Relaxed structures: NiPSe3

Biaxial strain was applied to NiPSe3 in the (001) plane. Positive strain is tensile. The atoms and the rest of the lattice relaxed, so that the only stress is the imposed one.

NiPSe3 (C2/m), +1.2% biaxial strain in the (001) plane, spin-polarized, not the ground state, relaxed in r2SCAN+rVV10:
{"group": "C2/m", "cell": {"a": 6.216, "b": 10.765, "c": 6.885, "beta": 107.4}, "sites": [["Ni", "4g", 0, 0.167, 0], ["P", "4i", 0.0557, 0.5, 0.1661], ["Se", "4i", 0.2327, 0, 0.2411], ["Se", "8j", 0.246, 0.1739, 0.7593]]}

NiPSe3 (C2/m), +1.2% biaxial strain in the (001) plane, spin-polarized, not the ground state, relaxed in rVV10:
{"group": "C2/m", "cell": {"a": 6.313, "b": 10.939, "c": 6.802, "beta": 107.89}, "sites": [["Ni", "4g", 0, 0.1674, 0], ["P", "4i", 0.0577, 0.5, 0.1722], ["Se", "4i", 0.2281, 0, 0.2434], ["Se", "8j", 0.2426, 0.1765, 0.7564]]}

NiPSe3 (C2/m), +2.4% biaxial strain in the (001) plane, spin-polarized, not the ground state, relaxed in r2SCAN+rVV10:
{"group": "C2/m", "cell": {"a": 6.29, "b": 10.893, "c": 6.857, "beta": 107.68}, "sites": [["Ni", "4g", 0, 0.167, 0], ["P", "4i", 0.056, 0.5, 0.1668], ["Se", "4i", 0.2347, 0, 0.2406], ["Se", "8j", 0.2473, 0.1728, 0.7597]]}

NiPSe3 (C2/m), +2.4% biaxial strain in the (001) plane, spin-polarized, not the ground state, relaxed in rVV10:
{"group": "C2/m", "cell": {"a": 6.389, "b": 11.069, "c": 6.754, "beta": 108.21}, "sites": [["Ni", "4g", 0, 0.1675, 0], ["P", "4i", 0.0581, 0.5, 0.1735], ["Se", "4i", 0.2295, 0, 0.2429], ["Se", "8j", 0.2437, 0.1756, 0.7569]]}

NiPSe3 (C2/m), +3.6% biaxial strain in the (001) plane, spin-polarized, not the ground state, relaxed in r2SCAN+rVV10:
{"group": "C2/m", "cell": {"a": 6.364, "b": 11.021, "c": 6.826, "beta": 107.87}, "sites": [["Ni", "4g", 0, 0.1671, 0], ["P", "4i", 0.0559, 0.5, 0.1676], ["Se", "4i", 0.2363, 0, 0.2401], ["Se", "8j", 0.2492, 0.1717, 0.7599]]}

NiPSe3 (C2/m), +3.6% biaxial strain in the (001) plane, spin-polarized, not the ground state, relaxed in rVV10:
{"group": "C2/m", "cell": {"a": 6.464, "b": 11.199, "c": 6.683, "beta": 108.05}, "sites": [["Ni", "4g", 0, 0.1677, 0], ["P", "4i", 0.0569, 0.5, 0.175], ["Se", "4i", 0.2284, 0, 0.2421], ["Se", "8j", 0.2472, 0.1749, 0.7573]]}

NiPSe3 (C2/m), +3.6% biaxial strain in the (001) plane, other dimensions held, spin-polarized, not the ground state, relaxed in r2SCAN+rVV10:
{"group": "C2/m", "cell": {"a": 6.364, "b": 11.021, "c": 6.934, "beta": 107.76}, "sites": [["Ni", "4g", 0, 0.167, 0], ["P", "4i", 0.0556, 0.5, 0.1651], ["Se", "4i", 0.2363, 0, 0.2372], ["Se", "8j", 0.2494, 0.1716, 0.7631]]}

NiPSe3 (C2/m), +3.6% biaxial strain in the (001) plane, other dimensions held, spin-polarized, not the ground state, relaxed in rVV10:
{"group": "C2/m", "cell": {"a": 6.463, "b": 11.199, "c": 6.872, "beta": 108.12}, "sites": [["Ni", "4g", 0, 0.1674, 0], ["P", "4i", 0.057, 0.5, 0.1704], ["Se", "4i", 0.231, 0, 0.2389], ["Se", "8j", 0.2464, 0.1743, 0.7612]]}
